Crystal record: TaSi3C4 (R3m)

This crystal was built from NbSi3C4 (R3m; itself made from SiC by substitution) by replacing Nb by Ta.

How was it computed?
The geometry is from r2SCAN (our DFT code, 500 eV cutoff) under symmetry constraints. Single-point runs followed with RPA@r2SCAN (VASP). Values from the hybrid HSE06 (our DFT code) and PBEsol (our DFT code) follow a separate relaxation.

Computing times, on virtual CPUs of a shared AMD EPYC server
Method | k-points | One run
r2SCAN (our DFT code) | 13×13×13 | 1.9 min on 1 CPU
PBEsol (our DFT code) | 13×13×13 | 79 s on 1 CPU
OFR2 (VASP) | 13×13×13 | not given
LAK (VASP) | 13×13×13 | not given
HSE06 (our DFT code) | 12×12×12 | 71 s on 12 CPUs
RPA@r2SCAN (VASP) | n/a | not given
One run is the wall time to compute the 8-atom cell from scratch, at fixed geometry with those k-points, plus any analysis of its bands, orbitals and charges, which differs between methods. The RPA's time for a cell covers about twenty starts of its program, on the primitive cell and several k-meshes, which count as one run.

The formation energy's elemental references include diamond-cubic C. The RPA's numerical error is about 5 meV per atom in a crystal with a clear gap and 15 in one without, or at times three times that, so it doesn't resolve smaller differences. HSE06 tends to make a metal's bands too wide and its moments too large, so a GGA is often nearer to measurement. The density of states is a broadened average over interpolated bands, and can be 20% or more from the value at the Fermi level itself.

Where are the atoms?
The crystal is trigonal (R3m). Its primitive cell in extended XYZ format, in Å:
8
Lattice="1.5716 2.722 0 -1.5716 2.722 0 0 -1.8147 10.573" pbc="T T T"
C 0 0 0.214
C 0 0 7.705
C 0 1.815 5.212
C 0 3.629 2.707
Si 0 0 5.809
Si 0 1.815 3.301
Si 0 3.629 0.788
Ta 0 3.629 8.627

What is known of its stability?
At 0 K, r2SCAN finds no imaginary vibration at the zone centre, though PBEsol finds it unstable against strain.

What does the calculation predict?
Method | Formation energy (eV/atom) | Volume per atom (Å³) | Density of states at E_F (states/eV per atom) | Highest phonon at Γ (cm⁻¹)
r2SCAN | −0.153 | 11.31 | 0.31 | 844
HSE06 | −0.088 | 11.26 | 0.26 | n/a
PBEsol | −0.062 | 11.25 | 0.33 | 825
RPA@r2SCAN | −0.105 | n/a | n/a | n/a

It has no band gap in r2SCAN. It has none in HSE06 either.